Relaxed structures: CdI2

A second layer was laid on a sheet of CdI2, in different stackings. The atoms and the in-plane lattice relaxed, and the threefold axis kept the layers from sliding.

A sheet of CdI2, relaxed in PBE+D3(BJ) (GPAW):
3
Lattice="4.2406 0 0 -2.1203 3.6725 0 0 0 16.4604" pbc="T T F"
I 0 0 6.493
Cd 0 2.448 8.231
I 2.12 1.224 9.968

A sheet of CdI2, two layers, parallel, I over Cd, relaxed in PBE+D3(BJ) (GPAW):
6
Lattice="4.24 0 0 -2.12 3.6719 0 0 0 22.9679" pbc="T T F"
I 0 0 6.307
Cd 0 2.448 8.044
I 2.12 1.224 9.775
I 0 2.448 13.193
Cd 2.12 1.224 14.924
I 0 0 16.661

A sheet of CdI2, two layers, parallel, I over a deeper I, relaxed in PBE+D3(BJ) (GPAW):
6
Lattice="4.2393 0 0 -2.1197 3.6714 0 0 0 22.9679" pbc="T T F"
I 0 0 6.32
Cd 0 2.448 8.057
I 2.12 1.224 9.789
I 0 0 13.179
Cd 0 2.448 14.911
I 2.12 1.224 16.648

A sheet of CdI2, two layers, turned 180°, I over I, relaxed in PBE+D3(BJ) (GPAW):
6
Lattice="4.2341 0 0 -2.1171 3.6669 0 0 0 23.6679" pbc="T T F"
I 0 0 6.291
Cd 0 2.445 8.031
I 2.117 1.222 9.768
I 2.117 1.222 13.9
Cd 0 2.445 15.637
I 0 0 17.377

A sheet of CdI2, two layers, turned 180°, I over a deeper I, relaxed in PBE+D3(BJ) (GPAW):
6
Lattice="4.2391 0 0 -2.1196 3.6712 0 0 0 22.9679" pbc="T T F"
I 0 0 6.318
Cd 0 2.447 8.055
I 2.12 1.224 9.787
I 0 0 13.181
Cd 2.12 1.224 14.913
I 0 2.447 16.65
